Trigonal HfTi3Se8 from first principles

HfTi3Se8 was built from HfSe2 (P-3m1) by replacing 75% of the Hf by Ti in an ordered pattern.

We optimised the atoms and lattice with plane-wave r2SCAN+D3(BJ) in VASP, keeping the symmetry. We then ran LDA (GPAW) on the result. For comparison we relaxed it with rev-vdW-DF2 (VASP) and optPBE-vdW (VASP).

Computing times, on virtual CPUs of a shared Intel Xeon server
Method | k-points | One run
r2SCAN+D3(BJ) (VASP) | 5×5×5 | not given
r2SCAN+D3(BJ) (GPAW) | 5×5×5 | 8.5 min on 8 CPUs
rev-vdW-DF2 (VASP) | 5×5×5 | not given
LDA (GPAW) | 5×5×5 | 3.4 min on 2 CPUs
optPBE-vdW (VASP) | 5×5×5 | not given
LAK (VASP) | 5×5×5 | not given
One run is the wall time to compute the 12-atom cell from scratch, at fixed geometry with those k-points, plus any analysis of its bands, orbitals and charges, which differs between methods.

optPBE-vdW is a nonlocal van der Waals functional whose exchange was fitted to molecular dimers. The density of states is a broadened average over interpolated bands, and can be 20% or more from the value at the Fermi level itself.

The crystal is trigonal (P-3m1). Its primitive cell in extended XYZ format, in Å:
12
Lattice="0 0 6.0688 7.1879 0 0 -3.5939 6.2249 0" pbc="T T T"
Se -0.049 2.047 1.54
Se -1.797 5.187 1.496
Se 3.643 2.047 1.54
Se 1.797 5.244 1.54
Se 1.797 0.981 4.529
Se -0.049 4.178 4.529
Se 5.391 1.037 4.572
Se 3.643 4.178 4.529
Ti 0 0 0
Ti -1.797 3.112 0
Ti 3.594 0 0
Hf 1.797 3.112 0

Property | Method and value
Formation energy (eV/atom) | r2SCAN+D3(BJ) gives −1.359, rev-vdW-DF2 gives −1.191, optPBE-vdW gives −1.200
Volume per atom (Å³) | r2SCAN+D3(BJ) gives 22.63, rev-vdW-DF2 gives 22.21, optPBE-vdW gives 23.80
Density of states within 0.4 eV of E_F (states/eV per atom) | r2SCAN+D3(BJ) gives 0.24, rev-vdW-DF2 gives 0.33, LDA gives 0.34, optPBE-vdW gives 0.32

It has no band gap in r2SCAN+D3(BJ), and the states at the Fermi level are mainly Ti d and Se p.

Its r2SCAN+D3(BJ) energy of mixing from HfSe2 and TiSe2 in the P-3m1 structure is +13 meV/atom.